Relaxed structures: AgBr

In AgBr, a fraction x of the Ag atoms was replaced by K. Every composition used one cell of 8 atoms with 4 of these sites, and the atoms and the lattice relaxed.

KAg3Br4 (Pm-3m), unstable to distortion according to a learned potential, relaxed in PBE (ABINIT):
{"group": "Pm-3m", "cell": {"a": 6.034}, "sites": [["Ag", "3c", 0, 0.5, 0.5], ["Br", "1b", 0.5, 0.5, 0.5], ["Br", "3d", 0, 0, 0.5], ["K", "1a", 0, 0, 0]]}

KAgBr2 (P4/mmm), relaxed in PBEsol (VASP):
{"group": "P4/mmm", "cell": {"a": 4.299, "c": 6.053}, "sites": [["Ag", "1d", 0.5, 0.5, 0.5], ["Br", "1b", 0, 0, 0.5], ["Br", "1c", 0.5, 0.5, 0], ["K", "1a", 0, 0, 0]]}

KAgBr2 (P4/mmm), relaxed in PBE (ABINIT):
{"group": "P4/mmm", "cell": {"a": 4.426, "c": 6.228}, "sites": [["Ag", "1d", 0.5, 0.5, 0.5], ["Br", "1b", 0, 0, 0.5], ["Br", "1c", 0.5, 0.5, 0], ["K", "1a", 0, 0, 0]]}

K3AgBr4 (Pm-3m), unstable to distortion according to a learned potential, relaxed in PBE (ABINIT):
{"group": "Pm-3m", "cell": {"a": 6.475}, "sites": [["Ag", "1b", 0.5, 0.5, 0.5], ["Br", "1a", 0, 0, 0], ["Br", "3c", 0, 0.5, 0.5], ["K", "3d", 0, 0, 0.5]]}
